Relaxed structures: Ce4Fe3B6

One point defect at a time was put into Ce4Fe3B6: B vacancy; Fe vacancy (6-fold site). The perfect cell has 52 atoms. Its lattice was held, and the atoms relaxed.

Ce4Fe3B6 (R-3m), spin-polarized, relaxed in PBEsol:
{"group": "R-3m", "cell": {"a": 5.196, "c": 21.127}, "sites": [["B", "18g", 0, 0.3312, 0.5], ["Ce", "6c", 0, 0, 0.2649], ["Ce", "6c", 0, 0, 0.4014], ["Fe", "3a", 0, 0, 0], ["Fe", "6c", 0, 0, 0.1131]]}

A neutral Fe vacancy (6-fold site) in Ce4Fe3B6 (R-3m), 52-atom cell, spin-polarized, relaxed in PBEsol:
{"group": "R3m", "cell": {"a": 10.391, "c": 21.127}, "sites": [["B", "18c", 0.0008, 0.3323, 0.833], ["B", "18c", 0.1656, 0.0002, 0.8368], ["B", "18c", 0.1659, 0.0001, 0.499], ["B", "18c", 0.166, 0.4983, 0.8315], ["Ce", "3a", 0, 0, 0.2637], ["Ce", "3a", 0, 0, 0.4005], ["Ce", "3a", 0, 0, 0.5975], ["Ce", "3a", 0, 0, 0.739], ["Ce", "9b", 0.0073, 0.5037, 0.4014], ["Ce", "9b", 0.009, 0.5045, 0.2651], ["Ce", "9b", 0.1677, 0.3354, 0.067], ["Ce", "9b", 0.172, 0.344, 0.9325], ["Fe", "3a", 0, 0, 0.0049], ["Fe", "3a", 0, 0, 0.1111], ["Fe", "9b", 0.0004, 0.5002, 0.886], ["Fe", "9b", 0.1669, 0.3337, 0.3335], ["Fe", "9b", 0.1679, 0.3358, 0.4461]]}
